Relaxed structures: NiAgSi4

Biaxial strain was applied to NiAgSi4 in the (001) plane. Positive strain is tensile. Indices refer to the conventional cell of the ordered crystal (P4/mmm). The atoms and the rest of the lattice relaxed, so that the only stress is the imposed one.

NiAgSi4 (P4/mmm), -1% biaxial strain in the (001) plane, relaxed in PBEsol (VASP):
{"group": "P4/mmm", "cell": {"a": 3.725, "c": 6.607}, "sites": [["Ag", "1d", 0.5, 0.5, 0.5], ["Ni", "1a", 0, 0, 0], ["Si", "4i", 0, 0.5, 0.2146]]}

NiAgSi4 (P4/mmm), -2% biaxial strain in the (001) plane, relaxed in PBEsol (VASP):
{"group": "P4/mmm", "cell": {"a": 3.687, "c": 6.717}, "sites": [["Ag", "1d", 0.5, 0.5, 0.5], ["Ni", "1a", 0, 0, 0], ["Si", "4i", 0, 0.5, 0.214]]}

NiAgSi4 (P4/mmm), -3% biaxial strain in the (001) plane, relaxed in PBEsol (VASP):
{"group": "P4/mmm", "cell": {"a": 3.65, "c": 6.837}, "sites": [["Ag", "1d", 0.5, 0.5, 0.5], ["Ni", "1a", 0, 0, 0], ["Si", "4i", 0, 0.5, 0.2136]]}

NiAgSi4 (P4/mmm), -3% biaxial strain in the (001) plane, other dimensions held, relaxed in PBEsol (VASP):
{"group": "P4/mmm", "cell": {"a": 3.65, "c": 6.515}, "sites": [["Ag", "1d", 0.5, 0.5, 0.5], ["Ni", "1a", 0, 0, 0], ["Si", "4i", 0, 0.5, 0.2167]]}
